Relaxed structures: RuAl

In RuAl, a fraction x of the Al atoms was replaced by Si. Every composition used one cell of 6 atoms with 3 of these sites, and the atoms and the lattice relaxed.

RuAl (Pm-3m), relaxed in PW91 (Quantum ESPRESSO):
{"group": "Pm-3m", "cell": {"a": 3.004}, "sites": [["Al", "1a", 0, 0, 0], ["Ru", "1b", 0.5, 0.5, 0.5]]}

Ru3Al2Si (P-3m1), relaxed in PW91 (Quantum ESPRESSO):
{"group": "P-3m1", "cell": {"a": 4.201, "c": 5.163}, "sites": [["Al", "2d", "1/3", "2/3", 0.6539], ["Ru", "1b", 0, 0, 0.5], ["Ru", "2d", "1/3", "2/3", 0.1535], ["Si", "1a", 0, 0, 0]]}

RuSi (R-3m), relaxed in PBEsol (VASP):
{"group": "R-3m", "cell": {"a": 4.114, "c": 5.045}, "sites": [["Ru", "3b", 0, 0, 0.5], ["Si", "3a", 0, 0, 0]]}

RuSi (R-3m), relaxed in PW91 (Quantum ESPRESSO):
{"group": "R-3m", "cell": {"a": 4.154, "c": 5.099}, "sites": [["Ru", "3b", 0, 0, 0.5], ["Si", "3a", 0, 0, 0]]}
